Relaxed structures: TaW2

The amount of Nb in strained TaW2 was varied, by putting it in place of one W atom in cells of 36, 24 and 12 atoms. In each cell the atoms and the lattice normal to the strained plane relaxed.

Nb substituting for W in TaW2 (Fmmm), under -1.2% of biaxial strain in the (001) plane ({110} on the underlying cubic axes), 4.17% Nb, relaxed in PBE:
{"group": "Imm2", "cell": {"a": 9.037, "b": 9.532, "c": 13.819}, "sites": [["Nb", "2a", 0, 0, 0.581], ["Ta", "2a", 0, 0, 0.2499], ["Ta", "2b", 0, 0.5, 0.7499], ["Ta", "4c", 0.2497, 0.5, 0.2503], ["Ta", "4d", 0, 0.1676, 0.751], ["Ta", "4d", 0, 0.3332, 0.2504], ["Ta", "8e", 0.2499, 0.3333, 0.7498], ["W", "2a", 0, 0, 0.9192], ["W", "2b", 0, 0.5, 0.081], ["W", "2b", 0, 0.5, 0.419], ["W", "4c", 0.2497, 0.5, 0.9187], ["W", "4c", 0.2499, 0.5, 0.5809], ["W", "4d", 0, 0.1667, 0.0809], ["W", "4d", 0, 0.1674, 0.4182], ["W", "4d", 0, 0.3333, 0.9188], ["W", "4d", 0, 0.3337, 0.5809], ["W", "8e", 0.2484, 0.3325, 0.0809], ["W", "8e", 0.25, 0.1666, 0.9192]]}

Nb substituting for W in TaW2 (Fmmm), under -1.2% of biaxial strain in the (001) plane ({110} on the underlying cubic axes), 6.25% Nb, relaxed in PBE:
24
Lattice="0.0416 -7.7971 0 7.3513 2.599 0 0.0208 -3.8986 6.9049" pbc="T T T"
Ta 2.783 -3.899 0
Ta 6.438 1.3 0
W 0.049 -7.81 2.335
W 2.804 -7.797 2.334
W 1.883 -5.201 2.335
W 4.627 -5.203 2.336
W 0.939 -2.594 2.336
W 3.682 -2.596 2.335
Nb 6.458 -2.599 2.333
W 5.517 0.013 2.335
W 1.892 -9.095 4.573
W 0.957 -6.499 4.574
W 3.715 -6.499 4.573
W 6.479 -6.498 4.569
W 0.026 -3.893 4.581
W 2.783 -3.899 4.57
W 5.54 -3.904 4.581
W 4.608 -1.298 4.574
Ta 0.977 -10.399 6.9
Ta 0.048 -7.79 6.893
Ta 5.559 -7.804 6.893
Ta 1.872 -5.197 6.903
Ta 4.63 -5.195 6.9
Ta 3.694 -2.6 6.903

Nb substituting for W in TaW2 (Fmmm), under -1.2% of biaxial strain in the (001) plane ({110} on the underlying cubic axes), 12.5% Nb, relaxed in PBE:
12
Lattice="-1.869 5.1981 0.001 5.5239 0 -0.001 -1.847 1.2987 -6.9385" pbc="T T T"
W 0.915 1.299 -4.592
W 3.677 1.299 -4.592
W -0.02 3.898 -4.591
Nb 2.742 3.898 -4.591
W -0.933 2.598 -2.345
W 1.825 2.595 -2.333
W -1.866 5.202 -2.332
W 0.892 5.199 -2.342
Ta 0.916 1.298 -0.008
Ta 3.672 1.294 -0.014
Ta -0.017 3.904 -0.013
Ta 2.739 3.9 0
